Relaxed structures: PtAgCuAl

Biaxial strain was applied to PtAgCuAl in the (001) plane. Positive strain is tensile. Indices refer to the conventional cell of the ordered crystal (Pmmm). On the tetragonal axes of the simpler crystal in which Al and Cu aren't told apart, (001) is of the type {100}. The atoms and the rest of the lattice relaxed, so that the only stress is the imposed one.

PtAgCuAl (Pmmm), unstable to distortion according to a learned potential, relaxed in LDA (GPAW):
{"group": "Pmmm", "cell": {"a": 3.597, "b": 3.805, "c": 4.039}, "sites": [["Ag", "1d", 0.5, 0, 0.5], ["Al", "1a", 0, 0, 0], ["Cu", "1g", 0, 0.5, 0.5], ["Pt", "1f", 0.5, 0.5, 0]]}

PtAgCuAl (Pmmm), -1.6% biaxial strain in the (001) plane, relaxed in r2SCAN (VASP):
{"group": "Pmmm", "cell": {"a": 3.497, "b": 3.836, "c": 4.23}, "sites": [["Ag", "1d", 0.5, 0, 0.5], ["Al", "1a", 0, 0, 0], ["Cu", "1g", 0, 0.5, 0.5], ["Pt", "1f", 0.5, 0.5, 0]]}

PtAgCuAl (Pmmm), -1.6% biaxial strain in the (001) plane, relaxed in PBEsol (VASP):
{"group": "Pmmm", "cell": {"a": 3.54, "b": 3.791, "c": 4.17}, "sites": [["Ag", "1d", 0.5, 0, 0.5], ["Al", "1a", 0, 0, 0], ["Cu", "1g", 0, 0.5, 0.5], ["Pt", "1f", 0.5, 0.5, 0]]}

PtAgCuAl (Pmmm), -1.6% biaxial strain in the (001) plane, relaxed in LDA (SIESTA):
{"group": "Pmmm", "cell": {"a": 3.496, "b": 3.78, "c": 4.139}, "sites": [["Ag", "1d", 0.5, 0, 0.5], ["Al", "1a", 0, 0, 0], ["Cu", "1g", 0, 0.5, 0.5], ["Pt", "1f", 0.5, 0.5, 0]]}

PtAgCuAl (Pmmm), -0.8% biaxial strain in the (001) plane, relaxed in r2SCAN (VASP):
{"group": "Pmmm", "cell": {"a": 3.525, "b": 3.867, "c": 4.195}, "sites": [["Ag", "1d", 0.5, 0, 0.5], ["Al", "1a", 0, 0, 0], ["Cu", "1g", 0, 0.5, 0.5], ["Pt", "1f", 0.5, 0.5, 0]]}

PtAgCuAl (Pmmm), -0.8% biaxial strain in the (001) plane, relaxed in PBEsol (VASP):
{"group": "Pmmm", "cell": {"a": 3.569, "b": 3.821, "c": 4.132}, "sites": [["Ag", "1d", 0.5, 0, 0.5], ["Al", "1a", 0, 0, 0], ["Cu", "1g", 0, 0.5, 0.5], ["Pt", "1f", 0.5, 0.5, 0]]}

PtAgCuAl (Pmmm), -0.8% biaxial strain in the (001) plane, relaxed in LDA (SIESTA):
{"group": "Pmmm", "cell": {"a": 3.525, "b": 3.811, "c": 4.102}, "sites": [["Ag", "1d", 0.5, 0, 0.5], ["Al", "1a", 0, 0, 0], ["Cu", "1g", 0, 0.5, 0.5], ["Pt", "1f", 0.5, 0.5, 0]]}

PtAgCuAl (Pmmm), +0.8% biaxial strain in the (001) plane, relaxed in r2SCAN (VASP):
{"group": "Pmmm", "cell": {"a": 3.582, "b": 3.93, "c": 4.119}, "sites": [["Ag", "1d", 0.5, 0, 0.5], ["Al", "1a", 0, 0, 0], ["Cu", "1g", 0, 0.5, 0.5], ["Pt", "1f", 0.5, 0.5, 0]]}

PtAgCuAl (Pmmm), +0.8% biaxial strain in the (001) plane, relaxed in PBEsol (VASP):
{"group": "Pmmm", "cell": {"a": 3.627, "b": 3.883, "c": 4.052}, "sites": [["Ag", "1d", 0.5, 0, 0.5], ["Al", "1a", 0, 0, 0], ["Cu", "1g", 0, 0.5, 0.5], ["Pt", "1f", 0.5, 0.5, 0]]}

PtAgCuAl (Pmmm), +0.8% biaxial strain in the (001) plane, relaxed in LDA (SIESTA):
{"group": "Pmmm", "cell": {"a": 3.582, "b": 3.872, "c": 4.021}, "sites": [["Ag", "1d", 0.5, 0, 0.5], ["Al", "1a", 0, 0, 0], ["Cu", "1g", 0, 0.5, 0.5], ["Pt", "1f", 0.5, 0.5, 0]]}

PtAgCuAl (Pmmm), +1.6% biaxial strain in the (001) plane, relaxed in r2SCAN (VASP) (doubtful):
{"group": "Pmmm", "cell": {"a": 3.61, "b": 3.961, "c": 4.08}, "sites": [["Ag", "1d", 0.5, 0, 0.5], ["Al", "1a", 0, 0, 0], ["Cu", "1g", 0, 0.5, 0.5], ["Pt", "1f", 0.5, 0.5, 0]]}

PtAgCuAl (Pmmm), +1.6% biaxial strain in the (001) plane, relaxed in PBEsol (VASP):
{"group": "Pmmm", "cell": {"a": 3.655, "b": 3.914, "c": 4.011}, "sites": [["Ag", "1d", 0.5, 0, 0.5], ["Al", "1a", 0, 0, 0], ["Cu", "1g", 0, 0.5, 0.5], ["Pt", "1f", 0.5, 0.5, 0]]}

PtAgCuAl (Pmmm), +1.6% biaxial strain in the (001) plane, relaxed in LDA (GPAW):
{"group": "Pmmm", "cell": {"a": 3.654, "b": 3.866, "c": 3.956}, "sites": [["Ag", "1d", 0.5, 0, 0.5], ["Al", "1a", 0, 0, 0], ["Cu", "1g", 0, 0.5, 0.5], ["Pt", "1f", 0.5, 0.5, 0]]}

PtAgCuAl (Pmmm), +1.6% biaxial strain in the (001) plane, other dimensions held, relaxed in r2SCAN (VASP):
{"group": "Pmmm", "cell": {"a": 3.61, "b": 3.961, "c": 4.158}, "sites": [["Ag", "1d", 0.5, 0, 0.5], ["Al", "1a", 0, 0, 0], ["Cu", "1g", 0, 0.5, 0.5], ["Pt", "1f", 0.5, 0.5, 0]]}

PtAgCuAl (Pmmm), +1.6% biaxial strain in the (001) plane, other dimensions held, relaxed in PBEsol (VASP):
{"group": "Pmmm", "cell": {"a": 3.655, "b": 3.914, "c": 4.093}, "sites": [["Ag", "1d", 0.5, 0, 0.5], ["Al", "1a", 0, 0, 0], ["Cu", "1g", 0, 0.5, 0.5], ["Pt", "1f", 0.5, 0.5, 0]]}

PtAgCuAl (Pmmm), +1.6% biaxial strain in the (001) plane, other dimensions held, relaxed in LDA (SIESTA):
{"group": "Pmmm", "cell": {"a": 3.61, "b": 3.903, "c": 4.062}, "sites": [["Ag", "1d", 0.5, 0, 0.5], ["Al", "1a", 0, 0, 0], ["Cu", "1g", 0, 0.5, 0.5], ["Pt", "1f", 0.5, 0.5, 0]]}
